Relaxed structures: Ca2Ir4InGe3

In Ca2Ir4InGe3, one Ge atom in 9 (5-fold site) was replaced by Cu, Ga or As. All runs used one cell of 30 atoms, in which the atoms and the lattice relaxed.

Ca2Ir4InGe3 (C222), relaxed in HISS:
{"group": "C222", "cell": {"a": 5.924, "b": 5.926, "c": 10.496}, "sites": [["Ca", "4k", 0.25, 0.25, 0.76], ["Ge", "2d", 0, 0, 0.5], ["Ge", "4k", 0.25, 0.25, 0.1224], ["In", "2c", 0, 0.5, 0.5], ["Ir", "2a", 0, 0, 0], ["Ir", "2b", 0, 0.5, 0], ["Ir", "4k", 0.25, 0.25, 0.3536]]}

Cu substituting for Ge (5-fold site) in Ca2Ir4InGe3 (C222), 1 in 9, relaxed in r2SCAN:
30
Lattice="-4.2215 4.2203 0 -8.4448 -4.222 0 0 0 10.4711" pbc="T T T"
Ir -8.445 -4.18 0.019
Ir -10.516 -2.111 0.018
Ir -6.373 -2.112 0.018
Ir -8.444 -0.043 0.019
Ir -4.222 -0.001 0.009
Ir -6.333 2.11 0.007
Ge -10.555 -0.001 1.278
Ge -6.343 -0.014 1.286
Ge -2.101 0.012 1.286
Ca -8.447 2.077 2.436
Ca -4.219 2.142 2.436
Ca -8.445 -2.112 2.512
Ir -10.555 -0.001 3.71
Ir -6.28 -0.003 3.721
Ir -2.164 0.002 3.721
In -6.256 -2.123 5.232
Ge -8.419 -0.005 5.201
Ge -0.025 0.004 5.201
In -6.333 2.11 5.239
In -2.188 2.122 5.232
Ge -4.222 -0.001 5.307
Ir -8.445 -2.112 6.603
Ir -8.408 2.092 6.807
Ir -4.258 2.127 6.807
Ca -10.555 -0.001 8.029
Ca -6.353 -0.047 8.022
Ca -2.091 0.046 8.022
Cu -8.445 -2.112 9.002
Ge -8.472 2.076 9.237
Ge -4.194 2.143 9.237

Cu substituting for Ge (5-fold site) in Ca2Ir4InGe3 (C222), 1 in 9, relaxed in PBEsol:
30
Lattice="-4.1811 4.1853 0 -8.3589 -4.1819 0 0 0 10.5148" pbc="T T T"
Ir -8.366 -4.122 0.01
Ir -10.393 -2.09 0.009
Ir -6.326 -2.089 0.009
Ir -8.353 -0.058 0.01
Ir -4.18 0.001 0.02
Ir -6.271 2.094 0.019
Ge -10.45 0.003 1.285
Ge -6.276 -0.015 1.314
Ge -2.084 0.017 1.314
Ca -8.354 2.032 2.437
Ca -4.187 2.156 2.437
Ca -8.359 -2.09 2.542
Ir -10.45 0.003 3.702
Ir -6.135 -0.025 3.738
Ir -2.225 0.027 3.738
Ge -8.303 -0.02 5.184
Ge -0.057 0.023 5.184
In -6.271 2.094 5.228
In -6.166 -2.127 5.267
In -2.194 2.13 5.267
Ge -4.18 0.001 5.411
Ir -8.359 -2.09 6.615
Ir -8.294 2.019 6.854
Ir -4.247 2.169 6.854
Ca -6.265 -0.053 8.056
Ca -10.45 0.003 8.064
Ca -2.095 0.056 8.056
Cu -8.359 -2.09 9.003
Ge -8.387 2.061 9.275
Ge -4.155 2.127 9.275

Cu substituting for Ge (5-fold site) in Ca2Ir4InGe3 (C222), 1 in 9, relaxed in HSE06 (doubtful: the cells may differ in a second way, such as a distortion that only some of them made, so their differences needn't come from the stated change):
30
Lattice="-4.2173 4.2158 0 -8.4344 -4.2158 0 0 0 10.459" pbc="T T T"
Ir -8.447 -4.178 0.021
Ir -10.508 -2.114 0.026
Ir -6.361 -2.102 0.026
Ir -8.422 -0.037 0.021
Ir -4.217 0 0.041
Ir -6.326 2.108 0.023
Ge -10.543 0 1.249
Ge -6.333 -0.021 1.298
Ge -2.101 0.021 1.298
Ca -8.418 2.002 2.415
Ca -4.234 2.214 2.415
Ca -8.434 -2.108 2.513
Ir -10.543 0 3.671
Ir -6.076 -0.024 3.731
Ir -2.359 0.024 3.731
Ge -8.328 -0.046 5.095
Ge -0.106 0.046 5.095
In -6.185 -2.157 5.229
In -6.326 2.108 5.203
In -2.25 2.157 5.229
Ge -4.217 0 5.479
Ir -8.434 -2.108 6.491
Ir -8.357 1.962 6.828
Ir -4.295 2.254 6.828
Ca -6.29 -0.062 8.035
Ca -10.543 0 8.034
Ca -2.144 0.062 8.035
Cu -8.434 -2.108 8.947
Ge -8.458 2.084 9.253
Ge -4.194 2.132 9.253

Cu substituting for Ge (5-fold site) in Ca2Ir4InGe3 (C222), 1 in 9, relaxed in HISS (doubtful: the cells may differ in a second way, such as a distortion that only some of them made, so their differences needn't come from the stated change):
30
Lattice="-4.2115 4.199 0 -8.426 -4.202 0 0 0 10.3966" pbc="T T T"
Ir -8.436 -4.169 0.024
Ir -10.503 -2.104 0.033
Ir -6.348 -2.1 0.033
Ir -8.415 -0.035 0.024
Ir -4.212 -0.001 0.049
Ir -6.318 2.099 0.024
Ge -10.531 -0.002 1.245
Ge -6.328 -0.025 1.285
Ge -2.097 0.023 1.285
Ca -8.403 1.972 2.395
Ca -4.234 2.226 2.395
Ca -8.425 -2.102 2.495
Ir -10.531 -0.002 3.658
Ir -6.006 -0.022 3.704
Ir -2.419 0.02 3.704
Ge -8.292 -0.055 5.026
Ge -0.133 0.053 5.026
In -6.159 -2.145 5.198
In -6.318 2.099 5.167
In -2.266 2.143 5.198
Ge -4.212 -0.001 5.494
Ir -8.425 -2.102 6.413
Ir -8.337 1.926 6.794
Ir -4.3 2.271 6.794
Ca -6.269 -0.065 8.003
Ca -10.531 -0.002 7.985
Ca -2.156 0.063 8.003
Cu -8.425 -2.102 8.885
Ge -8.447 2.078 9.21
Ge -4.19 2.119 9.21

Ga substituting for Ge (5-fold site) in Ca2Ir4InGe3 (C222), 1 in 9, relaxed in r2SCAN:
30
Lattice="-4.2215 4.2197 0 -8.4483 -4.2249 0 0 0 10.5" pbc="T T T"
Ir -6.333 -2.108 0.013
Ir -8.439 -0.003 0.011
Ir -4.223 -0.002 0.02
Ir -0.008 -0.001 0.011
Ir -6.334 2.108 0.014
Ir -2.114 2.104 0.013
Ge -10.558 -0.004 1.271
Ge -6.339 -0.011 1.301
Ge -2.108 0.007 1.301
Ca -8.447 -2.114 2.516
Ca -8.433 2.07 2.493
Ca -4.235 2.146 2.493
Ir -10.558 -0.004 3.695
Ir -6.251 -0.017 3.733
Ir -2.196 0.013 3.733
In -6.283 -2.138 5.246
Ge -8.414 -0.024 5.205
Ge -0.033 0.02 5.205
In -6.334 2.108 5.239
In -2.163 2.135 5.246
Ge -4.223 -0.002 5.336
Ir -8.447 -2.114 6.68
Ir -8.419 2.037 6.803
Ir -4.249 2.179 6.803
Ca -10.558 -0.004 8.009
Ca -6.304 -0.017 7.995
Ca -2.142 0.013 7.995
Ga -8.447 -2.114 9.157
Ge -8.448 2.102 9.229
Ge -4.22 2.114 9.229

Ga substituting for Ge (5-fold site) in Ca2Ir4InGe3 (C222), 1 in 9, relaxed in PBEsol:
30
Lattice="-4.1906 4.1896 0 -8.3868 -4.1952 0 0 0 10.5195" pbc="T T T"
Ir -6.29 -2.093 0.013
Ir -8.378 -0.006 0.012
Ir -4.192 -0.002 0.018
Ir -0.007 0.002 0.012
Ir -6.288 2.093 0.013
Ir -2.095 2.089 0.013
Ge -10.481 -0.005 1.283
Ge -6.292 -0.01 1.313
Ge -2.093 0.006 1.313
Ca -8.386 -2.1 2.517
Ca -8.372 2.058 2.493
Ca -4.203 2.128 2.493
Ir -10.481 -0.005 3.7
Ir -6.203 -0.017 3.738
Ir -2.182 0.013 3.738
Ge -8.353 -0.024 5.211
Ge -0.032 0.02 5.211
In -6.288 2.093 5.248
In -6.238 -2.123 5.257
In -2.147 2.119 5.257
Ge -4.192 -0.002 5.353
Ir -8.386 -2.1 6.698
Ir -8.357 2.018 6.818
Ir -4.219 2.167 6.818
Ca -10.481 -0.005 8.028
Ca -6.26 -0.017 8.014
Ca -2.125 0.013 8.014
Ga -8.386 -2.1 9.162
Ge -8.387 2.085 9.238
Ge -4.188 2.1 9.238

Ga substituting for Ge (5-fold site) in Ca2Ir4InGe3 (C222), 1 in 9, relaxed in HSE06 (doubtful: the cells may differ in a second way, such as a distortion that only some of them made, so their differences needn't come from the stated change):
30
Lattice="-4.2325 4.2074 0 -8.463 -4.2054 0 0 0 10.4577" pbc="T T T"
Ir -10.574 -2.102 0.012
Ir -6.352 -2.102 0.012
Ir -8.455 -0.006 0.001
Ir -4.232 0.001 0.046
Ir -0.009 0.007 0.001
Ir -6.348 2.104 0.023
Ge -10.58 0.002 1.265
Ge -6.352 -0.019 1.295
Ge -2.111 0.02 1.295
Ca -8.463 -2.102 2.529
Ca -8.425 1.982 2.47
Ca -4.271 2.227 2.47
Ir -10.58 0.002 3.679
Ir -6.073 -0.042 3.715
Ir -2.391 0.043 3.715
Ge -8.358 -0.055 5.087
Ge -0.106 0.056 5.087
In -6.348 2.104 5.173
In -6.238 -2.15 5.252
In -2.225 2.151 5.252
Ge -4.232 0.001 5.456
Ir -8.463 -2.102 6.592
Ir -8.381 1.94 6.801
Ir -4.315 2.269 6.801
Ca -10.58 0.002 7.968
Ca -6.271 -0.025 7.984
Ca -2.193 0.026 7.984
Ga -8.463 -2.102 9.092
Ge -4.235 -2.099 9.218
Ge -4.229 2.1 9.218

Ga substituting for Ge (5-fold site) in Ca2Ir4InGe3 (C222), 1 in 9, relaxed in HISS (doubtful: the cells may differ in a second way, such as a distortion that only some of them made, so their differences needn't come from the stated change):
30
Lattice="-4.2301 4.1877 0 -8.4525 -4.18 0 0 0 10.3956" pbc="T T T"
Ir -10.561 -2.084 0.015
Ir -6.346 -2.091 0.015
Ir -6.343 2.096 0.02
Ir -4.228 0.003 0.057
Ge -10.569 0.006 1.263
Ge -6.349 -0.016 1.282
Ge -2.106 0.021 1.282
Ca -8.408 1.949 2.45
Ca -4.277 2.244 2.45
Ca -8.454 -2.087 2.515
Ir -10.569 0.006 3.673
Ir -6 -0.042 3.684
Ir -2.455 0.047 3.684
Ge -8.325 -0.057 5.014
Ge -0.13 0.062 5.014
In -6.343 2.096 5.131
In -6.215 -2.129 5.232
In -2.24 2.134 5.232
Ge -4.228 0.003 5.462
Ir -8.454 -2.087 6.535
Ir -8.357 1.904 6.768
Ir -4.328 2.288 6.768
Ca -10.569 0.006 7.919
Ca -6.249 -0.026 7.951
Ca -2.206 0.031 7.951
Ga -8.454 -2.087 9.037
Ge -4.232 -2.081 9.174
Ge -4.223 2.086 9.174
Ir -8.449 -0.002 10.393
Ir -0.006 0.007 10.393

As substituting for Ge (5-fold site) in Ca2Ir4InGe3 (C222), 1 in 9, relaxed in r2SCAN:
30
Lattice="-4.1669 4.1944 0 -8.3276 -4.1882 0 0 0 10.6441" pbc="T T T"
Ir -10.404 -2.082 -0.001
Ir -6.253 -2.102 -0.001
Ir -12.479 -0.004 0.008
Ir -8.345 0.014 0.008
Ge -6.24 0.019 1.31
Ge -2.09 -0.015 1.31
Ge -10.412 0.005 1.374
Ca -8.329 -2.092 2.543
Ca -4.192 -2.023 2.552
Ca -4.138 2.027 2.552
Ir -1.904 -0.066 3.738
Ir -6.426 0.07 3.738
Ir -10.412 0.005 3.832
Ge -4.165 0.002 5.095
In -10.338 -2.16 5.294
In -6.32 -2.024 5.294
Ge -8.39 0.085 5.449
In -6.248 2.099 5.376
Ge -4.107 4.113 5.449
Ir -4.222 -1.828 6.853
Ir -4.107 1.832 6.853
Ir -8.329 -2.092 6.962
Ca -10.412 0.005 8.052
Ca -6.357 0.049 8.109
Ca -1.973 -0.045 8.109
As -8.329 -2.092 9.35
Ge -4.181 -2.077 9.289
Ge -4.149 2.081 9.289
Ir -4.165 0.002 10.618
Ir -6.248 2.099 10.614

As substituting for Ge (5-fold site) in Ca2Ir4InGe3 (C222), 1 in 9, relaxed in PBEsol:
30
Lattice="-4.1365 4.1665 0 -8.2624 -4.156 0 0 0 10.6499" pbc="T T T"
Ir -10.325 -2.065 0.001
Ir -6.203 -2.084 0.001
Ir -12.381 -0.003 0.003
Ir -8.283 0.02 0.003
Ge -6.195 0.023 1.321
Ge -2.07 -0.016 1.321
Ge -10.332 0.009 1.385
Ca -8.264 -2.074 2.535
Ca -4.165 -2.003 2.547
Ca -4.101 2.01 2.547
Ir -1.87 -0.083 3.738
Ir -6.396 0.09 3.738
Ir -10.332 0.009 3.832
Ge -4.133 0.004 5.07
In -10.247 -2.151 5.284
In -6.281 -1.998 5.284
In -6.201 2.087 5.404
Ge -8.335 0.1 5.47
Ge -4.067 4.074 5.47
Ir -4.205 -1.788 6.858
Ir -4.061 1.795 6.858
Ir -8.264 -2.074 6.969
Ca -10.332 0.009 8.057
Ca -1.953 -0.05 8.122
Ca -6.313 0.057 8.122
Ge -4.149 -2.056 9.281
Ge -4.117 2.063 9.281
As -8.264 -2.074 9.352
Ir -4.133 0.004 10.628
Ir -6.201 2.087 10.617

As substituting for Ge (5-fold site) in Ca2Ir4InGe3 (C222), 1 in 9, relaxed in HSE06:
30
Lattice="-4.1424 4.1945 0 -8.271 -4.1806 0 0 0 10.6552" pbc="T T T"
Ir -12.397 0.005 0.01
Ir -8.292 0.019 0.01
Ge -6.194 0.025 1.301
Ge -2.081 -0.016 1.301
Ge -10.344 0.012 1.374
Ca -8.273 -2.086 2.535
Ca -4.177 -1.995 2.551
Ca -4.099 2.005 2.551
Ir -1.845 -0.088 3.728
Ir -6.43 0.097 3.728
Ir -10.344 0.012 3.843
Ge -4.138 0.005 5.062
In -10.249 -2.173 5.286
In -6.297 -1.998 5.286
In -6.209 2.102 5.399
Ge -8.352 0.114 5.492
Ge -4.066 4.09 5.492
Ir -4.21 -1.756 6.866
Ir -4.066 1.766 6.866
Ir -8.273 -2.086 6.992
Ca -1.929 -0.06 8.121
Ca -10.344 0.012 8.05
Ca -6.347 0.07 8.121
Ge -4.155 -2.07 9.299
Ge -4.121 2.08 9.299
As -8.273 -2.086 9.371
Ir -4.138 0.005 10.619
Ir -6.209 2.102 10.625
Ir -10.333 -2.074 10.654
Ir -6.213 -2.098 10.654

As substituting for Ge (5-fold site) in Ca2Ir4InGe3 (C222), 1 in 9, relaxed in HISS:
30
Lattice="-4.1173 4.188 0 -8.2151 -4.1685 0 0 0 10.6167" pbc="T T T"
Ir -12.316 0.01 0.012
Ir -8.238 0.023 0.012
Ge -6.152 0.029 1.29
Ge -2.069 -0.016 1.29
Ge -10.277 0.016 1.364
Ca -8.218 -2.078 2.516
Ca -4.157 -1.97 2.536
Ca -4.065 1.983 2.536
Ir -1.805 -0.099 3.71
Ir -6.417 0.112 3.71
Ir -10.277 0.016 3.831
Ge -4.111 0.006 5.026
In -10.172 -2.174 5.258
In -6.265 -1.982 5.258
In -6.169 2.101 5.387
Ge -8.305 0.13 5.494
Ge -4.034 4.071 5.494
Ir -4.19 -1.717 6.844
Ir -4.032 1.73 6.844
Ir -8.218 -2.078 6.976
Ca -10.277 0.016 8.016
Ca -1.901 -0.069 8.093
Ca -6.32 0.082 8.093
As -8.218 -2.078 9.343
Ge -4.127 -2.063 9.27
Ge -4.094 2.076 9.27
Ir -10.264 -2.065 10.615
Ir -6.173 -2.09 10.615
Ir -4.111 0.006 10.577
Ir -6.169 2.101 10.588
